Monoclinic K3RbGe2As4 from first principles

This crystal was built from Rb2GeAs2 (Ibam) by replacing 75% of the Rb by K in an ordered pattern.

Our DFT code relaxed the cell in HSE06, with our DFT code's soft PAW datasets, plane waves to 420 eV, Gaussian smearing of 0.02 eV, and energies, forces and stresses corrected to twice the k-points along each axis by r2SCAN's change. That geometry also served for G0W0@r2SCAN (VASP). A copy was also relaxed with r2SCAN (our DFT code).

Computing times, on virtual CPUs of a shared AMD EPYC server
Method | k-points | One run
HSE06 (our DFT code) | 3×3×3 | 1.8 min on 2 CPUs
r2SCAN (our DFT code) | 5×5×5 | 3 min on 1 CPU
rSCAN (GPAW) | 5×5×5 | not given
G0W0@r2SCAN (VASP) | 3×3×3 | not given
evGW0@r2SCAN (VASP) | 2×2×2 | not given
One run is the wall time to compute the 10-atom cell from scratch, at fixed geometry with those k-points, plus any analysis of its bands, orbitals and charges, which differs between methods. Semilocal runs correct the energies, forces and stresses of HSE06 (our DFT code) for a coarse k-mesh, and a single run's time leaves them out.

The G0W0@r2SCAN gap is rough, as its basis and k-mesh aren't fully converged. The HSE06 k-mesh is coarse, which can put its gap about 0.05 eV off.

Band gap (eV): HSE06 gives 1.59, G0W0@r2SCAN gives 1.96, r2SCAN gives 1.14
Formation energy (eV/atom): HSE06 gives −0.461, r2SCAN gives −0.522
Volume per atom (Å³): HSE06 gives 31.96, r2SCAN gives 31.66
Harmonic-mean electron mass (m_e): r2SCAN gives 1.099

In HSE06 the gap is indirect. The self-consistent evGW0@r2SCAN in the program VASP gives a band gap of 2.04 eV.

At 0 K, HSE06 finds no imaginary vibration at the zone centre.

The crystal is monoclinic (Cm). Its primitive cell in POSCAR format:
K3RbGe2As4
1.0
-3.5908 6.7758 3.3012
3.5908 -6.7758 3.3012
3.5613 6.7604 -3.3012
Ge As K Rb
2 4 3 1
Direct
0.7497 0.7501 0
0.2499 0.2503 0
0.6016 0.6672 0.2688
0.3952 0.3367 0.7319
0.9021 0.1734 0.0755
0.0996 0.8285 0.9281
0.8579 0.6674 0.5253
0.1423 0.331 0.4733
0.3576 0.834 0.1917
0.644 0.1612 0.8052